Relaxed structures: HfO2

Films of HfO2 were cut with (001) or (100) faces. Each has the bulk's composition, and bare surfaces. The in-plane lattice was held at the bulk's, and all atoms relaxed.

The (100) surface of HfO2 (P42/mnm), 12.0 Å film, relaxed in r2SCAN (VASP):
15
Lattice="4.8164 0 0 0 3.2063 0 0 0 24.4969" pbc="T T F"
O 3.101 0 6.462
Hf 2.516 1.603 7.445
O 1.312 0 8.286
O 3.818 1.603 8.931
Hf 0.027 0 9.833
O 0.945 1.603 10.76
O 3.347 0 11.317
Hf 2.408 1.603 12.248
O 1.469 0 13.18
O 3.871 1.603 13.737
Hf 4.789 0 14.664
O 0.999 1.603 15.566
O 3.504 0 16.211
Hf 2.3 1.603 17.052
O 1.715 0 18.035

The (100) surface of HfO2 (P42/mnm), 12.0 Å film, relaxed in PBEsol (Quantum ESPRESSO):
15
Lattice="4.825 0 0 0 3.2131 0 0 0 24.4969" pbc="T T F"
O 3.104 0 6.448
Hf 2.518 1.607 7.437
O 1.309 0 8.271
O 3.823 1.607 8.929
Hf 0.027 0 9.828
O 0.949 1.607 10.754
O 3.354 0 11.317
Hf 2.413 1.607 12.248
O 1.471 0 13.18
O 3.876 1.607 13.743
Hf 4.798 0 14.669
O 1.002 1.607 15.568
O 3.516 0 16.226
Hf 2.307 1.607 17.06
O 1.721 0 18.049
